Relaxed structures: KPd2O3

In KPd2O3, one K atom in 8 was replaced by Sr or Ba. All runs used one cell of 48 atoms, in which the atoms and the lattice relaxed.

KPd2O3 (R-3m), relaxed in r2SCAN:
{"group": "R-3m", "cell": {"a": 6.127, "c": 18.376}, "sites": [["K", "6c", 0, 0, 0.1706], ["O", "18h", 0.0003, 0.5001, 0.612], ["Pd", "3a", 0, 0, 0], ["Pd", "9e", 0, 0.5, 0]]}

Sr substituting for K in KPd2O3 (R-3m), 1 in 8, spin-polarized, relaxed in r2SCAN:
{"group": "R3m", "cell": {"a": 12.298, "c": 18.128}, "sites": [["K", "3a", 0, 0, 0.168], ["K", "9b", 0.006, 0.503, 0.8301], ["K", "9b", 0.0168, 0.5084, 0.1705], ["O", "9b", 0.0818, 0.1636, 0.2779], ["O", "9b", 0.0828, 0.1656, 0.0505], ["O", "9b", 0.1621, 0.081, 0.7302], ["O", "9b", 0.1651, 0.0825, 0.9381], ["O", "18c", 0.0005, 0.2465, 0.614], ["O", "18c", 0.0836, 0.4137, 0.0546], ["Pd", "3a", 0, 0, 0.996], ["Pd", "9b", 0.0829, 0.1657, 0.6718], ["Pd", "9b", 0.1668, 0.3337, 0.3352], ["Pd", "9b", 0.1674, 0.0837, 0.333], ["Pd", "18c", 0.0837, 0.4164, 0.6639], ["Sr", "3a", 0, 0, 0.8294]]}

Sr substituting for K in KPd2O3 (R-3m), 1 in 8, spin-polarized, relaxed in PBEsol:
{"group": "R3m", "cell": {"a": 12.269, "c": 17.959}, "sites": [["K", "3a", 0, 0, 0.168], ["K", "9b", 0.006, 0.503, 0.8299], ["K", "9b", 0.0166, 0.5083, 0.1707], ["O", "9b", 0.0815, 0.163, 0.2779], ["O", "9b", 0.0832, 0.1663, 0.05], ["O", "9b", 0.1617, 0.0809, 0.7303], ["O", "9b", 0.1659, 0.083, 0.9384], ["O", "18c", 0.0012, 0.2466, 0.6144], ["O", "18c", 0.0842, 0.4137, 0.0542], ["Pd", "3a", 0, 0, 0.9958], ["Pd", "9b", 0.0828, 0.1657, 0.6722], ["Pd", "9b", 0.1669, 0.3337, 0.3353], ["Pd", "9b", 0.1674, 0.0837, 0.3328], ["Pd", "18c", 0.0838, 0.4164, 0.6639], ["Sr", "3a", 0, 0, 0.8291]]}

Ba substituting for K in KPd2O3 (R-3m), 1 in 8, spin-polarized, relaxed in r2SCAN:
{"group": "R3m", "cell": {"a": 12.318, "c": 18.28}, "sites": [["Ba", "3a", 0, 0, 0.8324], ["K", "3a", 0, 0, 0.1683], ["K", "9b", 0.0027, 0.5014, 0.8297], ["K", "9b", 0.0189, 0.5094, 0.1705], ["O", "9b", 0.0839, 0.1679, 0.2786], ["O", "9b", 0.0866, 0.1733, 0.0525], ["O", "9b", 0.1685, 0.0842, 0.7251], ["O", "9b", 0.1739, 0.087, 0.9415], ["O", "18c", 0.0847, 0.4166, 0.0545], ["O", "18c", 0.0865, 0.4195, 0.2798], ["Pd", "3a", 0, 0, 0.9993], ["Pd", "9b", 0.0004, 0.5002, 0.001], ["Pd", "9b", 0.0831, 0.1661, 0.6692], ["Pd", "9b", 0.1666, 0.0833, 0.3329], ["Pd", "18c", 0.082, 0.4153, 0.6652]]}

Ba substituting for K in KPd2O3 (R-3m), 1 in 8, spin-polarized, relaxed in PBEsol:
{"group": "R3m", "cell": {"a": 12.289, "c": 18.106}, "sites": [["Ba", "3a", 0, 0, 0.8302], ["K", "3a", 0, 0, 0.169], ["K", "9b", 0.0046, 0.5023, 0.8299], ["K", "9b", 0.018, 0.509, 0.1703], ["O", "9b", 0.0826, 0.1652, 0.2788], ["O", "9b", 0.085, 0.1699, 0.0519], ["O", "9b", 0.1666, 0.0833, 0.7252], ["O", "9b", 0.1709, 0.0854, 0.9418], ["O", "18c", 0.0013, 0.2483, 0.6136], ["O", "18c", 0.0848, 0.415, 0.0543], ["Pd", "3a", 0, 0, 0.9984], ["Pd", "9b", 0.0006, 0.5003, 0.001], ["Pd", "9b", 0.0832, 0.1664, 0.6696], ["Pd", "9b", 0.1669, 0.0834, 0.333], ["Pd", "18c", 0.0828, 0.416, 0.6652]]}
